Relaxed structures: Ti3ZnAl2

Films of Ti3ZnAl2 were cut with (110) or (101) faces. Each has the bulk's composition, and bare surfaces. Indices refer to the conventional cell of the ordered crystal (P4/mmm). On the tetragonal axes of the simpler crystal in which Al and Zn aren't told apart, (110) is of the type {110} and (101) is of the type {301}. The in-plane lattice was held at the bulk's, and all atoms relaxed.

The (110) surface of Ti3ZnAl2 (P4/mmm), 7.9 Å film, relaxed in r2SCAN:
24
Lattice="12.0756 0 0 0 3.956 0 0 0 18.8969" pbc="T T F"
Al 2.034 0 6.482
Al 10.041 0 6.482
Ti 0 1.978 6.502
Ti 4.054 1.978 6.537
Ti 8.022 1.978 6.537
Zn 6.038 0 6.632
Al 2.03 1.978 8.41
Al 10.046 1.978 8.41
Ti 0 0 8.461
Ti 4.034 0 8.469
Ti 8.041 0 8.469
Zn 6.038 1.978 8.455
Zn 6.038 0 10.442
Ti 0 1.978 10.435
Ti 4.034 1.978 10.428
Ti 8.041 1.978 10.428
Al 2.03 0 10.487
Al 10.046 0 10.487
Zn 6.038 1.978 12.265
Ti 0 0 12.394
Ti 4.054 0 12.36
Ti 8.022 0 12.36
Al 2.034 1.978 12.415
Al 10.041 1.978 12.415

The (110) surface of Ti3ZnAl2 (P4/mmm), 7.9 Å film, relaxed in PBEsol:
24
Lattice="11.9881 0 0 0 3.9313 0 0 0 18.8969" pbc="T T F"
Al 2.023 0 6.489
Al 9.965 0 6.489
Ti 0 1.966 6.533
Zn 5.994 0 6.632
Ti 4.033 1.966 6.562
Ti 7.955 1.966 6.562
Al 2.021 1.966 8.418
Al 9.967 1.966 8.418
Ti 0 0 8.47
Ti 4.02 0 8.474
Ti 7.968 0 8.474
Zn 5.994 1.966 8.462
Zn 5.994 0 10.435
Ti 0 1.966 10.427
Ti 4.02 1.966 10.423
Ti 7.968 1.966 10.423
Al 2.021 0 10.479
Al 9.967 0 10.479
Ti 4.033 0 12.335
Ti 7.955 0 12.335
Zn 5.994 1.966 12.265
Ti 0 0 12.364
Al 2.023 1.966 12.408
Al 9.965 1.966 12.408

The (101) surface of Ti3ZnAl2 (P4/mmm), 10.8 Å film, relaxed in r2SCAN:
24
Lattice="12.3954 0 0 0 2.7973 0 0 0 22.9554" pbc="T T F"
Ti 7.781 0 6.612
Al 1.637 1.399 6.58
Zn 5.51 1.399 7.346
Ti 11.833 0 7.453
Ti 3.309 0 8.29
Al 9.475 1.399 8.264
Ti 7.14 0 9.162
Al 1.054 1.399 9.249
Ti 11.139 0 10.138
Zn 4.907 1.399 10.095
Al 8.815 1.399 10.984
Ti 2.72 0 11.087
Ti 6.513 0 11.868
Al 0.418 1.399 11.972
Ti 10.49 0 12.817
Zn 4.326 1.399 12.86
Al 8.178 1.399 13.706
Ti 2.093 0 13.793
Ti 5.924 0 14.666
Al 12.153 1.399 14.691
Ti 9.796 0 15.502
Zn 3.722 1.399 15.61
Ti 1.452 0 16.344
Al 7.596 1.399 16.375

The (101) surface of Ti3ZnAl2 (P4/mmm), 10.8 Å film, relaxed in PBEsol:
24
Lattice="12.3062 0 0 0 2.7799 0 0 0 22.9554" pbc="T T F"
Ti 7.712 0 6.642
Al 1.648 1.39 6.599
Zn 5.456 1.39 7.368
Ti 11.761 0 7.482
Ti 3.286 0 8.328
Al 9.411 1.39 8.274
Ti 7.083 0 9.17
Al 1.049 1.39 9.268
Ti 11.059 0 10.146
Zn 4.873 1.39 10.108
Al 8.751 1.39 10.978
Ti 2.702 0 11.092
Ti 6.464 0 11.864
Al 0.416 1.39 11.977
Ti 10.413 0 12.81
Zn 4.293 1.39 12.848
Al 8.118 1.39 13.687
Ti 2.084 0 13.786
Ti 5.88 0 14.627
Al 12.062 1.39 14.682
Ti 9.712 0 15.474
Zn 3.711 1.39 15.588
Ti 1.455 0 16.313
Al 7.518 1.39 16.356
